Relaxed structures: TiWO5

Biaxial strain was applied to TiWO5 in the (010) plane. Positive strain is tensile. Indices refer to the conventional cell of the ordered crystal (Amm2). The atoms and the rest of the lattice relaxed, so that the only stress is the imposed one.

TiWO5 (Amm2), -1.5% biaxial strain in the (010) plane, relaxed in LDA (VASP) (doubtful: the cells may differ in a second way, such as a distortion that only some of them made, so their differences needn't come from the stated change):
{"group": "Pm", "cell": {"a": 3.843, "b": 3.686, "c": 6.435, "beta": 106.18}, "sites": [["O", "1a", 0.325, 0, 0.1581], ["O", "1a", 0.6969, 0, 0.8771], ["O", "1a", 0.9811, 0, 0.487], ["O", "1b", 0.1723, 0.5, 0.8104], ["O", "1b", 0.8673, 0.5, 0.1884], ["Ti", "1a", 0.1465, 0, 0.7869], ["W", "1a", 0.8109, 0, 0.1921]]}

TiWO5 (Amm2), +1.5% biaxial strain in the (010) plane, relaxed in LDA (VASP):
{"group": "Pm", "cell": {"a": 3.749, "b": 3.798, "c": 6.64, "beta": 106.38}, "sites": [["O", "1a", 0.1747, 0, 0.8493], ["O", "1a", 0.5069, 0, 0.5137], ["O", "1a", 0.807, 0, 0.1142], ["O", "1b", 0.3548, 0.5, 0.21], ["O", "1b", 0.6521, 0.5, 0.8044], ["Ti", "1a", 0.3553, 0, 0.2107], ["W", "1a", 0.6492, 0, 0.7978]]}

TiWO5 (Amm2), +3% biaxial strain in the (010) plane, relaxed in LDA (VASP):
{"group": "Pm", "cell": {"a": 3.719, "b": 3.854, "c": 6.727, "beta": 106.06}, "sites": [["O", "1a", 0.1754, 0, 0.8508], ["O", "1a", 0.5073, 0, 0.5149], ["O", "1a", 0.8055, 0, 0.1107], ["O", "1b", 0.3577, 0.5, 0.215], ["O", "1b", 0.6506, 0.5, 0.8012], ["Ti", "1a", 0.3563, 0, 0.2126], ["W", "1a", 0.6473, 0, 0.7948]]}

TiWO5 (Amm2), +3% biaxial strain in the (010) plane, other dimensions held, relaxed in LDA (VASP):
{"group": "Amm2", "cell": {"a": 3.854, "b": 3.78, "c": 12.93}, "sites": [["O", "2a", 0, 0, 0.0079], ["O", "2a", 0, 0, 0.3055], ["O", "2a", 0, 0, 0.6736], ["O", "2b", 0.5, 0, 0.1517], ["O", "2b", 0.5, 0, 0.8564], ["Ti", "2a", 0, 0, 0.8563], ["W", "2a", 0, 0, 0.1486]]}
